Magnetic moments of Fe3Hf2Si2P2 (Cmce)

The starting structure is that of Zr2Ni3Si4 (Cmce), with Ni replaced by Fe, the Si on one of its sites replaced by P, and Zr replaced by Hf.

VASP relaxed the atoms and the lattice in PBE, with PBE PAW potentials (Si, P, Fe_pv, Hf_pv), a 520 eV cutoff, Gaussian smearing of 0.1 eV and 6×6×4 k-points along the computed cell's own vectors. The spins are collinear and spin–orbit coupling is left out, so no moment has an orbital part. An atom's moment is the part within a sphere round it, so the atoms' moments needn't add up to the cell's.

Computing times, on virtual CPUs of a shared Intel Xeon server
Method | k-points | Work | Runs | Total CPU time
PBE (VASP) | 6×6×4 | 1 cell of 18 atoms, relaxed | 4 | 3.2 h
A total includes any relaxation, mostly from another method's geometry, and further runs for band edges, spin states, other properties or references, whose cells and meshes can differ.

The PBE formation energy is against the pure elements, each relaxed by the same method, and has no fitted corrections. In a test on known compounds, such values lay typically 0.05 eV per atom from measured enthalpies, and over 0.18 in one case of ten. It doesn't show whether the crystal is stable against other compounds.

Property | Method and value
Net spin moment of the 18-atom cell | PBE gives 0.00 μB
Formation energy | PBE gives −0.751 eV/atom
Volume | PBE gives 13.13 Å³ per atom

In PBE the state given has no atom with a moment of 0.1 μB or more, and no gap or one of under 0.1 eV. Its spins started with sizes of 3 μB on Fe. The crystal was first relaxed from a start with parallel spins, and two other patterns of signs were then tried at that geometry. Both ended with much the same moments as the first. An order that wasn't tried may lie lower. The relaxation kept the symmetry of the atoms and their starting spins. Any distortions of under 0.02 Å were then averaged out.

The crystal is orthorhombic (Cmce). Its 18-atom cell in fractional coordinates:
a, b, c = 7.245, 7.245, 6.599 Å; α, β, γ = 90°, 90°, 136.97°
Si 0.1828 0.8172 0.9718
Si 0.8172 0.1828 0.0282
Si 0.3172 0.6828 0.4718
Si 0.6828 0.3172 0.5282
P 0.8084 0.6916 0.25
P 0.6916 0.8084 0.75
P 0.1916 0.3084 0.75
P 0.3084 0.1916 0.25
Fe 0 0 0
Fe 0.5 0.5 0.5
Fe 0.9755 0.5245 0.25
Fe 0.5245 0.9755 0.75
Fe 0.0245 0.4755 0.75
Fe 0.4755 0.0245 0.25
Hf 0.1064 0.8936 0.594
Hf 0.8936 0.1064 0.406
Hf 0.3936 0.6064 0.094
Hf 0.6064 0.3936 0.906

Spin moments in μB, in the same order of atoms:
PBE: 0.00 0.00 0.00 0.00 0.00 0.00 0.00 0.00 0.00 0.00 0.00 0.00 0.00 0.00 0.00 0.00 0.00 0.00